Relaxed structures: AgCuAl2

In AgCuAl2, every Al atom was replaced by In or Sn. Each began in the structure of AgCuAl2, and the atoms and the lattice relaxed within its symmetry.

AgCuAl2 (Pmm2), relaxed in PBEsol (VASP):
{"group": "Pmm2", "cell": {"a": 2.862, "b": 4.19, "c": 4.923}, "sites": [["Ag", "1a", 0, 0, 0.8303], ["Al", "1b", 0, 0.5, 0.4887], ["Al", "1d", 0.5, 0.5, 0.0128], ["Cu", "1c", 0.5, 0, 0.3347]]}

AgCuIn2 (Pmm2), unstable to distortion according to a learned potential, relaxed in PBEsol (VASP):
{"group": "Pmm2", "cell": {"a": 3.156, "b": 4.282, "c": 5.531}, "sites": [["Ag", "1a", 0, 0, 0.8211], ["Cu", "1c", 0.5, 0, 0.3462], ["In", "1b", 0, 0.5, 0.487], ["In", "1d", 0.5, 0.5, 0.0123]]}

AgCuSn2 (Pmm2), held on the lattice of AgCuAl2, relaxed in PBEsol (VASP):
{"group": "Pmm2", "cell": {"a": 2.863, "b": 4.189, "c": 4.924}, "sites": [["Ag", "1a", 0, 0, 0.8291], ["Cu", "1c", 0.5, 0, 0.3374], ["Sn", "1b", 0, 0.5, 0.4921], ["Sn", "1d", 0.5, 0.5, 0.0081]]}
